Crystal record: TiAlI6 (R3)

TiAlI6 was derived from TiCrI6 (R3; itself made from CrBr3 by substitution) by replacing Cr by Al.

How was it computed?
Our DFT code relaxed the cell in rVV10, with our DFT code's soft PAW datasets, plane waves to 420 eV, Gaussian smearing of 0.02 eV. That geometry also served for the hybrid B3LYP (VASP).

Computing times, on virtual CPUs of a shared Intel Xeon (Granite Rapids) server
Method | k-points | One run
rVV10 (our DFT code) | 4×4×4 | 62 s on 4 CPUs
LAK (VASP) | 4×4×4 | not given
B3LYP (VASP) | 2×2×2 | not given
One run is the wall time to compute the 8-atom cell from scratch, at fixed geometry with those k-points, plus any analysis of its bands, orbitals and charges, which differs between methods.

The B3LYP k-mesh misses a band edge, which was reached by a step of 0.20 eV along the rVV10 bands. Spin-orbit coupling is left out of the properties listed below, though the crystal holds I. The formation energy's elemental references include the I2 molecule. The spins were started parallel, and another order may lie lower. The geometry comes from the rVV10 functional, which tends to make lattice constants too large, by up to about 3%.

Where are the atoms?
The crystal is trigonal (R3). Its primitive cell in POSCAR format:
TiAlI6
1.0
3.5308 2.0385 6.6288
-3.5308 2.0385 6.6288
0 -4.077 6.6288
Ti Al I
1 1 6
Direct
0.8338 0.8338 0.8338
0.1664 0.1664 0.1664
0.5787 0.9299 0.2347
0.9299 0.2347 0.5787
0.2347 0.5787 0.9299
0.0703 0.7674 0.4189
0.7674 0.4189 0.0703
0.4189 0.0703 0.7674

What does the calculation predict?
Band gap (eV): rVV10 gives 0.06, B3LYP gives 0.78
Formation energy (eV/atom): rVV10 gives −1.061
Spin moment per atom (μB): rVV10 gives 0.12, B3LYP gives 0.12
Volume per atom (Å³): rVV10 gives 35.78

The rVV10 gap is so narrow that the bands may be crossed or inverted. Local-orbital LDA in the program SIESTA disagrees on the volume per atom, giving 32.72 Å³.

What is known of its stability?
At 0 K, rVV10 finds it unstable against strain.